Trigonal K3AuS2 from first principles

K3AuS2 was built from Ag3AuS2 (P1) by replacing Ag by K.

PBEsol: plane-wave DFT (VASP), gave the structure
HSE06: hybrid DFT (VASP), relaxed for itself
MACE-MPA-0: machine-learned potential, relaxed for itself
r2SCAN: meta-GGA DFT (VASP), relaxed for itself

Computing times, on virtual CPUs of a shared AMD EPYC server
Method | k-points | One run
PBEsol (VASP) | 5×5×5 | 1.7 min on 1 CPU
r2SCAN (VASP) | 5×5×5 | 3.6 min on 2 CPUs
HSE12s (VASP) | 3×3×3 | 1.7 min on 8 CPUs
HSE06 (VASP) | 3×3×3 | 82 s on 12 CPUs
MACE-MPA-0 | n/a | under 1 s on 1 CPU
One run is the wall time to compute the 6-atom cell from scratch, at fixed geometry with those k-points, plus any analysis of its bands, orbitals and charges, which differs between methods. Semilocal runs correct the energies, forces and stresses of HSE12s (VASP) and HSE06 (VASP) for a coarse k-mesh, and a single run's time leaves them out.

A machine-learned potential finds that this structure, once disturbed, distorts and gains at least 68 meV per atom. The formation energy's elemental references include the S8 molecule. The HSE06 k-mesh is coarse, which can put its gap about 0.05 eV off.

Property | PBEsol | HSE06 | MACE-MPA-0 | r2SCAN
Band gap (eV) | 1.49 | 2.33 | n/a | 1.75
Formation energy (eV/atom) | −0.760 | −0.846 | −0.794 | −0.918
Volume per atom (Å³) | 38.98 | 40.27 | 41.16 | 39.87
Harmonic-mean electron mass (m_e) | 0.537 | 0.537 | n/a | 0.549
Harmonic-mean hole mass (m_e) | 2.20 | 2.24 | n/a | 2.37
Mean electronic permittivity | 3.08 | n/a | n/a | n/a
Highest TO phonon at Γ (cm⁻¹) | 348 | n/a | 336 | 344

In PBEsol the gap is indirect; the valence edge is mainly S p and Au d; the conduction edge is mainly Au d and S s.

At 0 K, PBEsol finds it unstable against strain.

The crystal is trigonal (R32). Its primitive cell in extended XYZ format, in Å:
6
Lattice="6.118 -0.6354 -0.4477 0.3676 6.1553 0.1041 0.1886 0.162 6.1622" pbc="T T T"
S 2.314 1.943 5.12
S 4.967 5.241 2.465
K 5.561 0.18 -0.345
K 1.466 4.663 3.969
K 3.522 2.693 1.538
Au 3.457 0.515 3.74